Computed properties of InB3Sb2As2 (Amm2)

This crystal was built from InB3P2As2 (Amm2; itself made from BP by substitution) by replacing P by Sb.

Method
We optimised the atoms and lattice with plane-wave PBEsol in our DFT code, keeping the symmetry. For comparison we relaxed it with the hybrid HSE06 (our DFT code), the machine-learned potential MACE-MPA-0 and r2SCAN (our DFT code).

Computing times, on virtual CPUs of a shared AMD EPYC server
Method | k-points | One run
PBEsol (our DFT code) | 10×6×6 | 74 s on 1 CPU
r2SCAN (our DFT code) | 10×6×6 | 49 s on 1 CPU
TM (VASP) | 10×6×6 | not given
HSE06 (our DFT code) | 8×5×5 | 93 s on 4 CPUs
HSE12s (our DFT code) | 8×5×5 | 82 s on 4 CPUs
RPA@r2SCAN (VASP) | n/a | not given
MACE-MPA-0 | n/a | under 1 s on 1 CPU
One run is the wall time to compute the 8-atom cell from scratch, at fixed geometry with those k-points, plus any analysis of its bands, orbitals and charges, which differs between methods. The RPA's time for a cell covers about twenty starts of its program, on the primitive cell and several k-meshes, which count as one run.

PBEsol: This metal's shear constants change too much with the k-mesh or smearing to give. HSE06 tends to make a metal's bands too wide and its moments too large, so a GGA is often nearer to measurement. The density of states is a broadened average over interpolated bands, and can be 20% or more from the value at the Fermi level itself.

Structure
The crystal is orthorhombic (Amm2). Its primitive cell in extended XYZ format, in Å:
8
Lattice="3.5679 0 0 0 3.9219 5.4238 0 -3.9219 5.4238" pbc="T T T"
B 0 -1.884 8.024
B 1.784 0 5.525
B 0 1.884 8.024
Sb 0 0 9.178
Sb 0 0 4.011
As 1.784 1.681 6.863
As 1.784 -1.681 6.863
In 1.784 0 0.324

Properties
Property | PBEsol | HSE06 | MACE-MPA-0 | r2SCAN
Formation energy (eV/atom) | 0.417 | 0.373 | 0.361 | 0.361
Volume per atom (Å³) | 18.97 | 19.20 | 19.49 | 19.49
Bulk modulus (GPa) | 81 | n/a | 77 | n/a
Density of states at E_F (states/eV per atom) | 0.19 | 0.13 | n/a | 0.17
Highest phonon at Γ (cm⁻¹) | 593 | 626 | 453 | 609

It has no band gap in PBEsol. It has none in HSE06 or HSE12s either.

Stability
At 0 K, PBEsol finds no imaginary vibration at the zone centre, though r2SCAN finds a vibration that is very soft or unstable. In PBEsol it is unstable against its elements. The RPA's numerical error is about 5 meV per atom in a crystal with a clear gap and 15 in one without, or at times three times that, so it doesn't resolve smaller differences. In RPA@r2SCAN (VASP), at the PBEsol geometry and so with some strain energy, this crystal's formation energy from the elements is 0.335 eV/atom.